Relaxed structures: GaBAsSb

Biaxial strain was applied to GaBAsSb in the (0001) plane. Positive strain is tensile. Indices refer to the conventional cell of the ordered crystal (R3m). The atoms and the rest of the lattice relaxed, so that the only stress is the imposed one.

GaBAsSb (R3m), relaxed in PBEsol (Quantum ESPRESSO):
{"group": "R3m", "cell": {"a": 3.836, "c": 19.06}, "sites": [["As", "3a", 0, 0, 0.1146], ["B", "3a", 0, 0, 0.0055], ["Ga", "3a", 0, 0, 0.4959], ["Sb", "3a", 0, 0, 0.634]]}

GaBAsSb (R3m), +0.8% biaxial strain in the (0001) plane, relaxed in PBEsol (Quantum ESPRESSO):
{"group": "R3m", "cell": {"a": 3.867, "c": 19.005}, "sites": [["As", "3a", 0, 0, 0.1149], ["B", "3a", 0, 0, 0.0054], ["Ga", "3a", 0, 0, 0.4956], ["Sb", "3a", 0, 0, 0.6341]]}

GaBAsSb (R3m), +0.8% biaxial strain in the (0001) plane, relaxed in LDA (CP2K):
{"group": "R3m", "cell": {"a": 3.842, "c": 18.842}, "sites": [["As", "3a", 0, 0, 0.1149], ["B", "3a", 0, 0, 0.0055], ["Ga", "3a", 0, 0, 0.4956], ["Sb", "3a", 0, 0, 0.634]]}

GaBAsSb (R3m), +1.6% biaxial strain in the (0001) plane, relaxed in PBEsol (Quantum ESPRESSO):
{"group": "R3m", "cell": {"a": 3.898, "c": 18.964}, "sites": [["As", "3a", 0, 0, 0.1151], ["B", "3a", 0, 0, 0.0054], ["Ga", "3a", 0, 0, 0.4953], ["Sb", "3a", 0, 0, 0.6342]]}

GaBAsSb (R3m), +1.6% biaxial strain in the (0001) plane, relaxed in LDA (CP2K):
{"group": "R3m", "cell": {"a": 3.872, "c": 18.793}, "sites": [["As", "3a", 0, 0, 0.8848], ["B", "3a", 0, 0, 0.9946], ["Ga", "3a", 0, 0, 0.5048], ["Sb", "3a", 0, 0, 0.3658]]}

GaBAsSb (R3m), +2.4% biaxial strain in the (0001) plane, relaxed in PBEsol (Quantum ESPRESSO):
{"group": "R3m", "cell": {"a": 3.929, "c": 18.917}, "sites": [["As", "3a", 0, 0, 0.1154], ["B", "3a", 0, 0, 0.0054], ["Ga", "3a", 0, 0, 0.4949], ["Sb", "3a", 0, 0, 0.6343]]}

GaBAsSb (R3m), +2.4% biaxial strain in the (0001) plane, relaxed in PBE (GPAW):
{"group": "R3m", "cell": {"a": 3.983, "c": 19.176}, "sites": [["As", "3a", 0, 0, 0.8852], ["B", "3a", 0, 0, 0.9944], ["Ga", "3a", 0, 0, 0.505], ["Sb", "3a", 0, 0, 0.3654]]}

GaBAsSb (R3m), +2.4% biaxial strain in the (0001) plane, relaxed in LDA (CP2K):
{"group": "R3m", "cell": {"a": 3.903, "c": 18.745}, "sites": [["As", "3a", 0, 0, 0.1154], ["B", "3a", 0, 0, 0.0054], ["Ga", "3a", 0, 0, 0.4949], ["Sb", "3a", 0, 0, 0.6343]]}

GaBAsSb (R3m), +2.4% biaxial strain in the (0001) plane, other dimensions held, relaxed in PBEsol (Quantum ESPRESSO):
{"group": "R3m", "cell": {"a": 3.929, "c": 19.06}, "sites": [["As", "3a", 0, 0, 0.1151], ["B", "3a", 0, 0, 0.0056], ["Ga", "3a", 0, 0, 0.495], ["Sb", "3a", 0, 0, 0.6343]]}

GaBAsSb (R3m), +2.4% biaxial strain in the (0001) plane, other dimensions held, relaxed in LDA (CP2K):
{"group": "R3m", "cell": {"a": 3.903, "c": 18.894}, "sites": [["As", "3a", 0, 0, 0.1152], ["B", "3a", 0, 0, 0.0056], ["Ga", "3a", 0, 0, 0.495], ["Sb", "3a", 0, 0, 0.6342]]}
